Relaxed structures: MgTe

In MgTe, one Mg atom in 24 was replaced by Sr or Y. All runs used one cell of 48 atoms, in which the atoms and the lattice relaxed.

Sr substituting for Mg in MgTe (P63mc), 1 in 24, relaxed in r2SCAN:
{"group": "R3", "cell": {"a": 15.988, "c": 22.358}, "sites": [["Mg", "3a", 0, 0, 0.1664], ["Mg", "3a", 0, 0, 0.505], ["Mg", "9b", 0.0001, 0.1661, 0.9994], ["Mg", "9b", 0.0001, 0.1732, 0.663], ["Mg", "9b", 0.0002, 0.666, 0.6657], ["Mg", "9b", 0.001, 0.5022, 0.8321], ["Mg", "9b", 0.0076, 0.5039, 0.1649], ["Mg", "9b", 0.1655, 0.0002, 0.3339], ["Mg", "9b", 0.1702, 0.3419, 0.8335], ["Sr", "3a", 0, 0, 0.8175], ["Te", "3a", 0, 0, 0.292], ["Te", "3a", 0, 0, 0.6327], ["Te", "3a", 0, 0, 0.9611], ["Te", "9b", 0.0005, 0.1926, 0.7864], ["Te", "9b", 0.0009, 0.6686, 0.7914], ["Te", "9b", 0.0031, 0.5028, 0.9576], ["Te", "9b", 0.0039, 0.1659, 0.1249], ["Te", "9b", 0.1648, 0.0046, 0.4599], ["Te", "9b", 0.1662, 0.3341, 0.9591], ["Te", "9b", 0.1664, 0.8308, 0.6233]]}

Sr substituting for Mg in MgTe (P63mc), 1 in 24, relaxed in PBEsol:
{"group": "R3", "cell": {"a": 15.942, "c": 22.15}, "sites": [["Mg", "3a", 0, 0, 0.1664], ["Mg", "3a", 0, 0, 0.5073], ["Mg", "9b", 0, 0.1745, 0.6632], ["Mg", "9b", 0.0001, 0.1646, 0.9976], ["Mg", "9b", 0.0012, 0.6678, 0.9989], ["Mg", "9b", 0.0018, 0.5023, 0.8318], ["Mg", "9b", 0.0082, 0.5047, 0.1651], ["Mg", "9b", 0.1652, 0.0002, 0.3347], ["Mg", "9b", 0.1711, 0.3432, 0.8335], ["Sr", "3a", 0, 0, 0.8109], ["Te", "3a", 0, 0, 0.2926], ["Te", "3a", 0, 0, 0.636], ["Te", "3a", 0, 0, 0.9559], ["Te", "9b", 0.0006, 0.1939, 0.7873], ["Te", "9b", 0.0007, 0.6656, 0.4585], ["Te", "9b", 0.0039, 0.5031, 0.958], ["Te", "9b", 0.004, 0.1653, 0.1239], ["Te", "9b", 0.1644, 0.0049, 0.4613], ["Te", "9b", 0.166, 0.8302, 0.6238], ["Te", "9b", 0.1661, 0.3346, 0.9596]]}

Sr substituting for Mg in MgTe (P63mc), 1 in 24, relaxed in r2SCAN+D3(BJ):
{"group": "R3", "cell": {"a": 15.898, "c": 22.189}, "sites": [["Mg", "3a", 0, 0, 0.1665], ["Mg", "3a", 0, 0, 0.5065], ["Mg", "9b", 0, 0.1653, 0.9985], ["Mg", "9b", 0, 0.6657, 0.6657], ["Mg", "9b", 0, 0.174, 0.6632], ["Mg", "9b", 0.0014, 0.5024, 0.832], ["Mg", "9b", 0.0081, 0.5045, 0.1651], ["Mg", "9b", 0.1652, 0.0001, 0.3344], ["Mg", "9b", 0.1707, 0.3427, 0.8337], ["Sr", "3a", 0, 0, 0.8136], ["Te", "3a", 0, 0, 0.2923], ["Te", "3a", 0, 0, 0.6346], ["Te", "3a", 0, 0, 0.9582], ["Te", "9b", 0.0005, 0.194, 0.7867], ["Te", "9b", 0.001, 0.6656, 0.4582], ["Te", "9b", 0.0036, 0.503, 0.9577], ["Te", "9b", 0.0041, 0.1655, 0.1243], ["Te", "9b", 0.1645, 0.0049, 0.4606], ["Te", "9b", 0.1661, 0.3345, 0.9594], ["Te", "9b", 0.1661, 0.8304, 0.6235]]}

Y substituting for Mg in MgTe (P63mc), 1 in 24, spin-polarized, relaxed in r2SCAN:
{"group": "R3", "cell": {"a": 15.945, "c": 22.383}, "sites": [["Mg", "3a", 0, 0, 0.1658], ["Mg", "3a", 0, 0, 0.5022], ["Mg", "9b", 0.0004, 0.1675, 0.999], ["Mg", "9b", 0.0004, 0.667, 0.9991], ["Mg", "9b", 0.0006, 0.5012, 0.8323], ["Mg", "9b", 0.0053, 0.5032, 0.1656], ["Mg", "9b", 0.1633, 0.4966, 0.3302], ["Mg", "9b", 0.1657, 0.0001, 0.3331], ["Mg", "9b", 0.1693, 0.83, 0.8332], ["Te", "3a", 0, 0, 0.2913], ["Te", "3a", 0, 0, 0.629], ["Te", "3a", 0, 0, 0.9596], ["Te", "9b", 0.0003, 0.6674, 0.7912], ["Te", "9b", 0.0004, 0.1802, 0.7887], ["Te", "9b", 0.0019, 0.5016, 0.9577], ["Te", "9b", 0.0023, 0.1664, 0.1243], ["Te", "9b", 0.1658, 0.0026, 0.4589], ["Te", "9b", 0.1664, 0.8317, 0.624], ["Te", "9b", 0.1667, 0.3341, 0.9584], ["Y", "3a", 0, 0, 0.8251]]}

Y substituting for Mg in MgTe (P63mc), 1 in 24, spin-polarized, relaxed in PBEsol (doubtful: this method may have relaxed the cell to another structure than the given one):
{"group": "R3", "cell": {"a": 15.934, "c": 21.983}, "sites": [["Mg", "3a", 0, 0, 0.1657], ["Mg", "3a", 0, 0, 0.5105], ["Mg", "9b", 0.001, 0.1619, 0.9922], ["Mg", "9b", 0.0023, 0.6673, 0.9988], ["Mg", "9b", 0.0034, 0.5014, 0.8318], ["Mg", "9b", 0.0079, 0.5063, 0.1671], ["Mg", "9b", 0.1587, 0.4915, 0.3327], ["Mg", "9b", 0.1647, 0.0006, 0.3358], ["Mg", "9b", 0.1714, 0.8269, 0.8325], ["Te", "3a", 0, 0, 0.2925], ["Te", "3a", 0, 0, 0.6422], ["Te", "3a", 0, 0, 0.94], ["Te", "9b", 0.0002, 0.6673, 0.1256], ["Te", "9b", 0.0003, 0.1855, 0.7921], ["Te", "9b", 0.003, 0.1642, 0.1202], ["Te", "9b", 0.0043, 0.5021, 0.9589], ["Te", "9b", 0.1641, 0.0037, 0.4633], ["Te", "9b", 0.1652, 0.8303, 0.6263], ["Te", "9b", 0.1666, 0.3357, 0.9592], ["Y", "3a", 0, 0, 0.7991]]}

Y substituting for Mg in MgTe (P63mc), 1 in 24, spin-polarized, relaxed in r2SCAN+D3(BJ) (doubtful: this method may have relaxed the cell to another structure than the given one):
{"group": "R3", "cell": {"a": 15.873, "c": 22.026}, "sites": [["Mg", "3a", 0, 0, 0.1659], ["Mg", "3a", 0, 0, 0.5089], ["Mg", "9b", 0.0006, 0.1625, 0.9938], ["Mg", "9b", 0.0015, 0.6668, 0.9992], ["Mg", "9b", 0.0026, 0.5015, 0.8318], ["Mg", "9b", 0.0077, 0.5056, 0.167], ["Mg", "9b", 0.1599, 0.4928, 0.3329], ["Mg", "9b", 0.165, 0.0003, 0.3352], ["Mg", "9b", 0.1715, 0.8278, 0.833], ["Te", "3a", 0, 0, 0.2922], ["Te", "3a", 0, 0, 0.6388], ["Te", "3a", 0, 0, 0.9437], ["Te", "9b", 0.0002, 0.1871, 0.7911], ["Te", "9b", 0.0005, 0.6671, 0.7921], ["Te", "9b", 0.0032, 0.1645, 0.1212], ["Te", "9b", 0.0035, 0.5018, 0.9584], ["Te", "9b", 0.1642, 0.0037, 0.4621], ["Te", "9b", 0.1653, 0.8308, 0.6258], ["Te", "9b", 0.1668, 0.3354, 0.9592], ["Y", "3a", 0, 0, 0.802]]}
